Trigonal GaNO4 from first principles

GaNO4 was built from AlPO4 (P3221) by replacing P by N, then replacing Al by Ga.

PBE: plane-wave DFT (VASP), gave the structure
HSE06@PBE: hybrid DFT (GPAW), at the PBE geometry
SevenNet-l3i5: machine-learned potential, relaxed for itself

Computing times, on virtual CPUs of a shared server
Method | k-points | One run
PBE (VASP) | 6×6×2 | not given
HSE06@PBE (GPAW) | 3×3×1 | 87 s on 4 CPUs
SevenNet-l3i5 | n/a | 1.3 s on 1 CPU
One run is the wall time to compute the 18-atom cell from scratch, at fixed geometry with those k-points, plus any analysis of its bands, orbitals and charges, which differs between methods.

The HSE06@PBE k-mesh misses a band edge, which was reached by a step of 0.12 eV along the PBE bands.

Property | Method and value
Band gap (eV) | PBE gives 3.52, HSE06@PBE gives 5.50
Formation energy (eV/atom) | PBE gives −0.513, SevenNet-l3i5 gives −0.526
Volume per atom (Å³) | PBE gives 10.59, SevenNet-l3i5 gives 10.68
Bulk modulus (GPa) | SevenNet-l3i5 gives 76
Harmonic-mean electron mass (m_e) | PBE gives 0.532

In PBE the gap is indirect; the valence edge is mainly O p; the conduction edge is mainly Ga s, O p and O s.

At 0 K, SevenNet-l3i5 finds no imaginary vibration in a supercell of 72 atoms.

data_GaNO4
_symmetry_space_group_name_H-M 'P3221'
_symmetry_Int_Tables_number 154
_cell_length_a 4.506
_cell_length_b 4.506
_cell_length_c 10.838
_cell_angle_alpha 90
_cell_angle_beta 90
_cell_angle_gamma 120
loop_
_atom_site_label
_atom_site_fract_x
_atom_site_fract_y
_atom_site_fract_z
O1 0.4342 0.2867 0.1508
O2 0.6629 0.036 0.2713
Ga1 0 0.4713 0.3333
N1 0.4733 0 0.1667

Ga has 4 O at 1.89 to 1.90 Å; N has 4 O at 1.38 to 1.40 Å.